Relaxed structures: In3Al5N8

Shear strain was applied to In3Al5N8 between [1-100] and [0001]. The strain is the decrease of the right angle between them, in hundredths of a radian. Indices refer to the conventional cell of the ordered crystal (P3m1). Only the atoms relaxed in the strained cells.

In3Al5N8 (P3m1), +0.75% shear strain between [1-100] and [0001], relaxed in PBEsol (VASP):
{"group": "Cm", "cell": {"a": 5.646, "b": 3.26, "c": 21.334, "beta": 90.43}, "sites": [["Al", "2a", 0.002, 0, 0.8585], ["Al", "2a", 0.3315, 0, 0.5146], ["Al", "2a", 0.332, 0, 0.2573], ["Al", "2a", 0.3341, 0, 0.744], ["Al", "2a", 0.4995, 0.5, 0.6293], ["In", "2a", 0, 0, 0.3865], ["In", "2a", 0.0003, 0, 0.1294], ["In", "2a", 0.3366, 0, 0.9874], ["N", "2a", 0.0003, 0, 0.7177], ["N", "2a", 0.0022, 0, 0.9462], ["N", "2a", 0.3323, 0, 0.3451], ["N", "2a", 0.3324, 0, 0.6031], ["N", "2a", 0.3325, 0, 0.0877], ["N", "2a", 0.3349, 0, 0.8324], ["N", "2a", 0.4977, 0.5, 0.489], ["N", "2a", 0.4983, 0.5, 0.2319]]}

In3Al5N8 (P3m1), +1.5% shear strain between [1-100] and [0001], relaxed in PBEsol (VASP):
{"group": "Cm", "cell": {"a": 5.646, "b": 3.26, "c": 21.335, "beta": 90.86}, "sites": [["Al", "2a", 0.0041, 0, 0.8585], ["Al", "2a", 0.3296, 0, 0.5146], ["Al", "2a", 0.3307, 0, 0.2573], ["Al", "2a", 0.3349, 0, 0.744], ["Al", "2a", 0.499, 0.5, 0.6293], ["In", "2a", 0, 0, 0.3865], ["In", "2a", 0.0005, 0, 0.1294], ["In", "2a", 0.34, 0, 0.9874], ["N", "2a", 0.0006, 0, 0.7177], ["N", "2a", 0.0045, 0, 0.9462], ["N", "2a", 0.3313, 0, 0.3451], ["N", "2a", 0.3314, 0, 0.6031], ["N", "2a", 0.3318, 0, 0.0877], ["N", "2a", 0.3365, 0, 0.8324], ["N", "2a", 0.4954, 0.5, 0.489], ["N", "2a", 0.4965, 0.5, 0.2319]]}

In3Al5N8 (P3m1), +2.25% shear strain between [1-100] and [0001], relaxed in PBEsol (VASP):
{"group": "Cm", "cell": {"a": 5.647, "b": 3.26, "c": 21.335, "beta": 91.29}, "sites": [["Al", "2a", 0.0059, 0, 0.8585], ["Al", "2a", 0.328, 0, 0.5146], ["Al", "2a", 0.3295, 0, 0.2573], ["Al", "2a", 0.3356, 0, 0.744], ["Al", "2a", 0.4986, 0.5, 0.6293], ["In", "2a", 0.0002, 0, 0.3865], ["In", "2a", 0.0007, 0, 0.1293], ["In", "2a", 0.343, 0, 0.9874], ["N", "2a", 0.0008, 0, 0.7177], ["N", "2a", 0.0065, 0, 0.9462], ["N", "2a", 0.3304, 0, 0.3451], ["N", "2a", 0.3306, 0, 0.6031], ["N", "2a", 0.3309, 0, 0.0876], ["N", "2a", 0.3379, 0, 0.8324], ["N", "2a", 0.4932, 0.5, 0.489], ["N", "2a", 0.4948, 0.5, 0.2319]]}
